Relaxed structures: Nb4N3

In Nb4N3, one N atom in 15 (site 1 of 2) was replaced by F, Cl or Se. All runs used one cell of 35 atoms, in which the atoms and the lattice relaxed.

Nb4N3 (I4/mmm), relaxed in HSE06:
{"group": "I4/mmm", "cell": {"a": 4.368, "c": 8.557}, "sites": [["N", "2a", 0, 0, 0], ["N", "4d", 0, 0.5, 0.25], ["Nb", "4c", 0, 0.5, 0], ["Nb", "4e", 0, 0, 0.2594]]}

F substituting for N (site 1 of 2) in Nb4N3 (I4/mmm), 1 in 15, relaxed in r2SCAN:
{"group": "I4/m", "cell": {"a": 9.896, "c": 8.6}, "sites": [["F", "2a", 0, 0, 0], ["N", "4d", 0, 0.5, 0.25], ["N", "8h", 0.0983, 0.299, 0.5], ["N", "16i", 0.0982, 0.8018, 0.2469], ["Nb", "4c", 0, 0.5, 0], ["Nb", "4e", 0, 0, 0.2874], ["Nb", "8h", 0.0963, 0.7972, 0.5], ["Nb", "8h", 0.1066, 0.7829, 0], ["Nb", "16i", 0.1, 0.2982, 0.2362]]}

F substituting for N (site 1 of 2) in Nb4N3 (I4/mmm), 1 in 15, relaxed in PBEsol:
{"group": "I4/m", "cell": {"a": 9.804, "c": 8.577}, "sites": [["F", "2a", 0, 0, 0], ["N", "4d", 0, 0.5, 0.25], ["N", "8h", 0.098, 0.2986, 0.5], ["N", "16i", 0.0984, 0.8007, 0.2478], ["Nb", "4c", 0, 0.5, 0], ["Nb", "4e", 0, 0, 0.2773], ["Nb", "8h", 0.0973, 0.7993, 0.5], ["Nb", "8h", 0.1054, 0.7847, 0], ["Nb", "16i", 0.1006, 0.2986, 0.2435]]}

F substituting for N (site 1 of 2) in Nb4N3 (I4/mmm), 1 in 15, relaxed in HSE06:
{"group": "I4/m", "cell": {"a": 9.84, "c": 8.538}, "sites": [["F", "2a", 0, 0, 0], ["N", "4d", 0, 0.5, 0.25], ["N", "8h", 0.0982, 0.2987, 0.5], ["N", "16i", 0.099, 0.8013, 0.247], ["Nb", "4c", 0, 0.5, 0], ["Nb", "4e", 0, 0, 0.2857], ["Nb", "8h", 0.0958, 0.7977, 0.5], ["Nb", "8h", 0.107, 0.7825, 0], ["Nb", "16i", 0.0992, 0.298, 0.2358]]}

Cl substituting for N (site 1 of 2) in Nb4N3 (I4/mmm), 1 in 15, relaxed in r2SCAN:
{"group": "I4/m", "cell": {"a": 9.96, "c": 8.629}, "sites": [["Cl", "2a", 0, 0, 0], ["N", "4d", 0, 0.5, 0.25], ["N", "8h", 0.0926, 0.298, 0.5], ["N", "16i", 0.0994, 0.802, 0.2467], ["Nb", "4c", 0, 0.5, 0], ["Nb", "4e", 0, 0, 0.294], ["Nb", "8h", 0.0966, 0.7973, 0.5], ["Nb", "8h", 0.1093, 0.7761, 0], ["Nb", "16i", 0.0991, 0.299, 0.2375]]}

Cl substituting for N (site 1 of 2) in Nb4N3 (I4/mmm), 1 in 15, relaxed in PBEsol:
{"group": "I4/m", "cell": {"a": 9.864, "c": 8.601}, "sites": [["Cl", "2a", 0, 0, 0], ["N", "4d", 0, 0.5, 0.25], ["N", "8h", 0.0928, 0.2978, 0.5], ["N", "16i", 0.0996, 0.8009, 0.2481], ["Nb", "4c", 0, 0.5, 0], ["Nb", "4e", 0, 0, 0.2876], ["Nb", "8h", 0.0984, 0.7979, 0.5], ["Nb", "8h", 0.108, 0.7791, 0], ["Nb", "16i", 0.0996, 0.2993, 0.2443]]}

Cl substituting for N (site 1 of 2) in Nb4N3 (I4/mmm), 1 in 15, relaxed in HSE06:
{"group": "I4/m", "cell": {"a": 9.899, "c": 8.566}, "sites": [["Cl", "2a", 0, 0, 0], ["N", "4d", 0, 0.5, 0.25], ["N", "8h", 0.0927, 0.298, 0.5], ["N", "16i", 0.1, 0.8016, 0.2469], ["Nb", "4c", 0, 0.5, 0], ["Nb", "4e", 0, 0, 0.2924], ["Nb", "8h", 0.0964, 0.7977, 0.5], ["Nb", "8h", 0.1088, 0.7762, 0], ["Nb", "16i", 0.0985, 0.2985, 0.2373]]}

Se substituting for N (site 1 of 2) in Nb4N3 (I4/mmm), 1 in 15, relaxed in r2SCAN:
{"group": "I4/m", "cell": {"a": 9.982, "c": 8.657}, "sites": [["N", "4d", 0, 0.5, 0.25], ["N", "8h", 0.0901, 0.2976, 0.5], ["N", "16i", 0.1015, 0.8005, 0.248], ["Nb", "4c", 0, 0.5, 0], ["Nb", "4e", 0, 0, 0.2922], ["Nb", "8h", 0.0976, 0.7981, 0.5], ["Nb", "8h", 0.1091, 0.7756, 0], ["Nb", "16i", 0.0982, 0.2995, 0.2387], ["Se", "2a", 0, 0, 0]]}

Se substituting for N (site 1 of 2) in Nb4N3 (I4/mmm), 1 in 15, relaxed in PBEsol:
{"group": "I4/m", "cell": {"a": 9.896, "c": 8.623}, "sites": [["N", "4d", 0, 0.5, 0.25], ["N", "8h", 0.0893, 0.2973, 0.5], ["N", "16i", 0.1009, 0.8001, 0.2485], ["Nb", "4c", 0, 0.5, 0], ["Nb", "4e", 0, 0, 0.289], ["Nb", "8h", 0.0995, 0.7983, 0.5], ["Nb", "8h", 0.1087, 0.7768, 0], ["Nb", "16i", 0.0989, 0.2994, 0.2452], ["Se", "2a", 0, 0, 0]]}

Se substituting for N (site 1 of 2) in Nb4N3 (I4/mmm), 1 in 15, relaxed in HSE06:
{"group": "I4/m", "cell": {"a": 9.92, "c": 8.597}, "sites": [["N", "4d", 0, 0.5, 0.25], ["N", "8h", 0.0904, 0.2976, 0.5], ["N", "16i", 0.1019, 0.8003, 0.2481], ["Nb", "4c", 0, 0.5, 0], ["Nb", "4e", 0, 0, 0.2914], ["Nb", "8h", 0.0974, 0.7982, 0.5], ["Nb", "8h", 0.1085, 0.7756, 0], ["Nb", "16i", 0.0977, 0.2992, 0.2384], ["Se", "2a", 0, 0, 0]]}
